Relaxed structures: CsLiTe2

In CsLiTe2 at 1.5 GPa, every Cs atom was replaced by Na or Rb. Each began in the structure of CsLiTe2, and the atoms and the lattice relaxed at 1.5 GPa within its symmetry.

CsLiTe2 (P63/mmc), at 1.5 GPa, relaxed in rSCAN (VASP):
{"group": "P6_3/mmc", "cell": {"a": 4.78, "c": 15.188}, "sites": [["Cs", "2a", 0, 0, 0], ["Li", "2c", "1/3", "2/3", 0.25], ["Te", "4f", "1/3", "2/3", 0.6598]]}

CsLiTe2 (P63/mmc), at 1.5 GPa, relaxed in optB88-vdW (CP2K):
{"group": "P6_3/mmc", "cell": {"a": 4.721, "c": 15.316}, "sites": [["Cs", "2a", 0, 0, 0], ["Li", "2c", "1/3", "2/3", 0.25], ["Te", "4f", "1/3", "2/3", 0.6582]]}

NaLiTe2 (P63/mmc), at 1.5 GPa, relaxed in rSCAN (VASP):
{"group": "P6_3/mmc", "cell": {"a": 4.674, "c": 11.704}, "sites": [["Li", "2c", "1/3", "2/3", 0.25], ["Na", "2a", 0, 0, 0], ["Te", "4f", "1/3", "2/3", 0.6311]]}

NaLiTe2 (P63/mmc), at 1.5 GPa, relaxed in optB88-vdW (CP2K):
{"group": "P6_3/mmc", "cell": {"a": 4.665, "c": 11.89}, "sites": [["Li", "2c", "1/3", "2/3", 0.25], ["Na", "2a", 0, 0, 0], ["Te", "4f", "1/3", "2/3", 0.63]]}

RbLiTe2 (P63/mmc), at 1.5 GPa, relaxed in rSCAN (VASP):
{"group": "P6_3/mmc", "cell": {"a": 4.821, "c": 14.038}, "sites": [["Li", "2c", "1/3", "2/3", 0.25], ["Rb", "2a", 0, 0, 0], ["Te", "4f", "1/3", "2/3", 0.6524]]}

RbLiTe2 (P63/mmc), at 1.5 GPa, relaxed in optB88-vdW (CP2K):
{"group": "P6_3/mmc", "cell": {"a": 4.801, "c": 13.976}, "sites": [["Li", "2c", "1/3", "2/3", 0.25], ["Rb", "2a", 0, 0, 0], ["Te", "4f", "1/3", "2/3", 0.6496]]}
